Crystal record: KSnP (P63mc)

This crystal was modelled from KSnAs (P63mc) by replacing As by P.

Method
VASP relaxed the cell in PBEsol, with PBE PAW potentials (P, K_sv, Sn_d), a 450 eV cutoff, Gaussian smearing of 0.02 eV. That geometry also served for G0W0@PBE (ABINIT). A copy was also relaxed with the machine-learned potential PET-OMAD-S+D3(BJ).

Computing times, on virtual CPUs of a shared Intel Xeon server
Method | k-points | One run
PBEsol (VASP) | 8×8×2 | not given
rSCAN (GPAW) | 8×8×2 | 4.4 min on 2 CPUs
HSE06 (PySCF) | 4×4×1 | not given
G0W0@PBE (ABINIT) | 4×4×1 | not given
PET-OMAD-S+D3(BJ) | n/a | under 1 s on 1 CPU
One run is the wall time to compute the 6-atom cell from scratch, at fixed geometry with those k-points, plus any analysis of its bands, orbitals and charges, which differs between methods.

The G0W0@PBE k-mesh misses a band edge, which was reached by a step of 0.38 eV along the PBEsol bands. The formation energy's elemental references include orthorhombic P.

Properties
Band gap (eV): PBEsol gives 0.89, G0W0@PBE gives 1.65
Formation energy (eV/atom): PBEsol gives −0.369, PET-OMAD-S+D3(BJ) gives −0.407
Volume per atom (Å³): PBEsol gives 28.84, PET-OMAD-S+D3(BJ) gives 27.16
Bulk modulus (GPa): PBEsol gives 31, PET-OMAD-S+D3(BJ) gives 34
Harmonic-mean hole mass (m_e): PBEsol gives 0.38

In PBEsol the gap is nearly direct; the valence edge is mainly P p and Sn p.

Stability
At 0 K, PBEsol finds no imaginary vibration at the zone centre.

Structure
The crystal is hexagonal (P63mc). Its primitive cell in POSCAR format:
KSnP
1.0
3.9691 0 0
-1.9845 3.4373 0
0 0 12.6824
K P Sn
2 2 2
Direct
0.3333 0.6667 0.9986
0.6667 0.3333 0.4986
0.3333 0.6667 0.673
0.6667 0.3333 0.173
0 0 0.2735
0 0 0.7735